Trigonal Li2Pd3TeO8 from first principles

The starting structure is that of Li2Ni3TeO8 (R-3m), with Ni replaced by Pd.

How was it computed?
The DFT code relaxed the cell in PBE, with the DFT code's soft PAW datasets, plane waves to 420 eV, Gaussian smearing of 0.1 eV. A copy was also relaxed with the machine-learned potential SevenNet-l3i5 and r2SCAN+rVV10.

Computing times, on virtual CPUs of a shared Intel Xeon (Granite Rapids) server
Method | k-points | One run
PBE | 7×7×7 | 2.2 min on 1 CPU
r2SCAN+rVV10 | 7×7×7 | 75 s on 1 CPU
SevenNet-l3i5 | n/a | 1.3 s on 1 CPU
One run is the wall time to compute the 14-atom cell from scratch, at fixed geometry with those k-points, plus any analysis of its bands, orbitals and charges, which differs between methods.

A machine-learned potential finds that this structure, once disturbed, distorts and gains at least 44 meV per atom. The density of states is a broadened average over interpolated bands, and can be 20% or more from the value at the Fermi level itself.

Where are the atoms?
The crystal is trigonal (R-3m). Its primitive cell in fractional coordinates:
a, b, c = 6.437, 6.437, 6.437 Å; α, β, γ = 56.57°, 56.57°, 56.57°
Li 0.1368 0.1368 0.1368
Li 0.8632 0.8632 0.8632
O 0.2755 0.2755 0.2755
O 0.278 0.278 0.7304
O 0.278 0.7304 0.278
O 0.7304 0.278 0.278
O 0.2696 0.722 0.722
O 0.722 0.2696 0.722
O 0.722 0.722 0.2696
O 0.7245 0.7245 0.7245
Pd 0 0.5 0.5
Pd 0.5 0 0.5
Pd 0.5 0.5 0
Te 0.5 0.5 0.5

What does the calculation predict?
Property | Method and value
Formation energy (eV/atom) | PBE gives −0.864, SevenNet-l3i5 gives −0.893, r2SCAN+rVV10 gives −1.015
Volume per atom (Å³) | PBE gives 12.40, SevenNet-l3i5 gives 12.53, r2SCAN+rVV10 gives 11.78
Density of states within 0.4 eV of E_F (states/eV per atom) | PBE gives 0.47, r2SCAN+rVV10 gives 0.40

It has no band gap in PBE, and the states at the Fermi level are mainly Pd d and O p.

What is known of its stability?
At 0 K, SevenNet-l3i5 finds it unstable, with imaginary vibration at the zone centre (down to 226i cm⁻¹).